Relaxed structures: Ni5Zn4In

One point defect at a time was put into Ni5Zn4In: Ni vacancy (site 3 of 3); In-on-Ni antisite (site 3 of 3). The perfect cell has 40 atoms. Its lattice was held, and the atoms relaxed.

Ni5Zn4In (P4/mmm), relaxed in r2SCAN:
{"group": "P4/mmm", "cell": {"a": 2.889, "c": 14.712}, "sites": [["In", "1d", 0.5, 0.5, 0.5], ["Ni", "1a", 0, 0, 0], ["Ni", "2g", 0, 0, 0.1888], ["Ni", "2g", 0, 0, 0.3794], ["Zn", "2h", 0.5, 0.5, 0.0947], ["Zn", "2h", 0.5, 0.5, 0.2849]]}

Ni5Zn4In (P4/mmm), relaxed in PBEsol:
{"group": "P4/mmm", "cell": {"a": 2.889, "c": 14.577}, "sites": [["In", "1d", 0.5, 0.5, 0.5], ["Ni", "1a", 0, 0, 0], ["Ni", "2g", 0, 0, 0.189], ["Ni", "2g", 0, 0, 0.3796], ["Zn", "2h", 0.5, 0.5, 0.0948], ["Zn", "2h", 0.5, 0.5, 0.285]]}

A neutral Ni vacancy (site 3 of 3) in Ni5Zn4In (P4/mmm), 40-atom cell, relaxed in r2SCAN:
{"group": "I4mm", "cell": {"a": 5.778, "c": 29.423}, "sites": [["In", "8c", 0.2489, 0.2489, 0.2487], ["Ni", "2a", 0, 0, 0.0003], ["Ni", "2a", 0, 0, 0.0929], ["Ni", "2a", 0, 0, 0.3086], ["Ni", "2a", 0, 0, 0.4053], ["Ni", "2a", 0, 0, 0.5], ["Ni", "2a", 0, 0, 0.5961], ["Ni", "2a", 0, 0, 0.6884], ["Ni", "2a", 0, 0, 0.81], ["Ni", "2a", 0, 0, 0.9051], ["Ni", "4b", 0, 0.5, 0.0004], ["Ni", "4b", 0, 0.5, 0.0963], ["Ni", "4b", 0, 0.5, 0.1901], ["Ni", "4b", 0, 0.5, 0.3093], ["Ni", "4b", 0, 0.5, 0.4052], ["Zn", "8c", 0.2405, 0.2405, 0.1442], ["Zn", "8c", 0.248, 0.248, 0.548], ["Zn", "8c", 0.2493, 0.2493, 0.3569], ["Zn", "8c", 0.2496, 0.2496, 0.9526]]}

A neutral Ni vacancy (site 3 of 3) in Ni5Zn4In (P4/mmm), 40-atom cell, relaxed in PBEsol:
{"group": "I4mm", "cell": {"a": 5.778, "c": 29.154}, "sites": [["In", "8c", 0.2487, 0.2487, 0.2486], ["Ni", "2a", 0, 0, 0.0004], ["Ni", "2a", 0, 0, 0.0926], ["Ni", "2a", 0, 0, 0.3086], ["Ni", "2a", 0, 0, 0.4053], ["Ni", "2a", 0, 0, 0.4998], ["Ni", "2a", 0, 0, 0.5966], ["Ni", "2a", 0, 0, 0.6883], ["Ni", "2a", 0, 0, 0.8098], ["Ni", "2a", 0, 0, 0.9049], ["Ni", "4b", 0, 0.5, 0.0004], ["Ni", "4b", 0, 0.5, 0.0964], ["Ni", "4b", 0, 0.5, 0.1902], ["Ni", "4b", 0, 0.5, 0.309], ["Ni", "4b", 0, 0.5, 0.4051], ["Zn", "8c", 0.2393, 0.2393, 0.1444], ["Zn", "8c", 0.2474, 0.2474, 0.5481], ["Zn", "8c", 0.2492, 0.2492, 0.9526], ["Zn", "8c", 0.2493, 0.2493, 0.3568]]}

A neutral In-on-Ni antisite (site 3 of 3) in Ni5Zn4In (P4/mmm), 40-atom cell, relaxed in r2SCAN:
{"group": "I4mm", "cell": {"a": 5.778, "c": 29.423}, "sites": [["In", "2a", 0, 0, 0.1844], ["In", "8c", 0.2456, 0.2456, 0.7547], ["Ni", "2a", 0, 0, 0.0953], ["Ni", "2a", 0, 0, 0.312], ["Ni", "2a", 0, 0, 0.4066], ["Ni", "2a", 0, 0, 0.4993], ["Ni", "2a", 0, 0, 0.5857], ["Ni", "2a", 0, 0, 0.6947], ["Ni", "2a", 0, 0, 0.815], ["Ni", "2a", 0, 0, 0.9062], ["Ni", "2a", 0, 0, 0.9978], ["Ni", "4b", 0, 0.5, 0.0923], ["Ni", "4b", 0, 0.5, 0.1894], ["Ni", "4b", 0, 0.5, 0.3132], ["Ni", "4b", 0, 0.5, 0.4064], ["Ni", "4b", 0, 0.5, 0.499], ["Zn", "8c", 0.2263, 0.2263, 0.6384], ["Zn", "8c", 0.2436, 0.2436, 0.0454], ["Zn", "8c", 0.248, 0.248, 0.3595], ["Zn", "8c", 0.2493, 0.2493, 0.4525]]}

A neutral In-on-Ni antisite (site 3 of 3) in Ni5Zn4In (P4/mmm), 40-atom cell, relaxed in PBEsol:
{"group": "I4mm", "cell": {"a": 5.778, "c": 29.154}, "sites": [["In", "2a", 0, 0, 0.1845], ["In", "8c", 0.2455, 0.2455, 0.7547], ["Ni", "2a", 0, 0, 0.0953], ["Ni", "2a", 0, 0, 0.3118], ["Ni", "2a", 0, 0, 0.4065], ["Ni", "2a", 0, 0, 0.4993], ["Ni", "2a", 0, 0, 0.5856], ["Ni", "2a", 0, 0, 0.695], ["Ni", "2a", 0, 0, 0.815], ["Ni", "2a", 0, 0, 0.9061], ["Ni", "2a", 0, 0, 0.9977], ["Ni", "4b", 0, 0.5, 0.0924], ["Ni", "4b", 0, 0.5, 0.1896], ["Ni", "4b", 0, 0.5, 0.313], ["Ni", "4b", 0, 0.5, 0.4063], ["Ni", "4b", 0, 0.5, 0.499], ["Zn", "8c", 0.2262, 0.2262, 0.6386], ["Zn", "8c", 0.2435, 0.2435, 0.0455], ["Zn", "8c", 0.248, 0.248, 0.3594], ["Zn", "8c", 0.2493, 0.2493, 0.4525]]}
